Crystal record: NbMoRhAl (F-43m)

This crystal was built from NbMoRuAl (F-43m; itself made from NbRu2Al by substitution) by replacing Ru by Rh.

Method
Our DFT code relaxed the cell in PBEsol, with our DFT code's soft PAW datasets, plane waves to 420 eV, Gaussian smearing of 0.1 eV. A copy was also relaxed with the machine-learned potential PET-OMat-S.

Computing times, on virtual CPUs of a shared Intel Xeon (Granite Rapids) server
Method | k-points | One run
PBEsol (our DFT code) | 11×11×11 | 27 s on 1 CPU
r2SCAN (our DFT code) | 11×11×11 | 22 s on 1 CPU
PET-OMat-S | n/a | under 1 s on 1 CPU
One run is the wall time to compute the 4-atom cell from scratch, at fixed geometry with those k-points, plus any analysis of its bands, orbitals and charges, which differs between methods.

The plasma energy is the unscreened one, from the bands' slopes on the Fermi surface, which was sampled on a fine grid of its own, and not on the k-mesh. It is not the plasmon's energy, which is shifted by transitions between bands. Among metals that have been measured, Drude fits to optical data mostly come within 10% of such values for simple and noble metals. They are up to about 40% lower for transition metals and their compounds, and lower still for strongly correlated ones. The resistivity is only the part that phonons cause in a perfect, ordered crystal, by the Boltzmann equation with harmonic phonons and no thermal expansion. ABINIT's is scaled to our DFT code's plasma energy. In tests, half of 39 compounds measured 1.2 to 2 times PBEsol's, in part from their defects. A third measured more, carbides often several times as much, and a few somewhat less. With a mean free path under about 3 nm a real metal's resistivity begins to saturate. That is left out, and may be why PBEsol puts titanium's and vanadium's about 25% high.

Structure
data_NbMoRhAl
_symmetry_space_group_name_H-M 'F-43m'
_symmetry_Int_Tables_number 216
_cell_length_a 6.222
_cell_length_b 6.222
_cell_length_c 6.222
_cell_angle_alpha 90
_cell_angle_beta 90
_cell_angle_gamma 90
loop_
_atom_site_label
_atom_site_fract_x
_atom_site_fract_y
_atom_site_fract_z
Al1 0 0 0
Nb1 0 0 0.5
Mo1 0.25 0.25 0.75
Rh1 0.25 0.25 0.25

Stability
At 0 K, PBEsol finds no imaginary vibration in a supercell of 108 atoms.

Properties
Formation energy (eV/atom): PBEsol gives −0.336, PET-OMat-S gives −0.334
Volume per atom (Å³): PBEsol gives 15.06, PET-OMat-S gives 15.62
Resistivity from phonons at 300 K (mean over directions), in μΩ cm: PBEsol gives 40.9
Drude plasma energy (mean over directions), in eV: PBEsol gives 3.99

It has no band gap in PBEsol, and the states at the Fermi level are mainly Mo d and Rh d.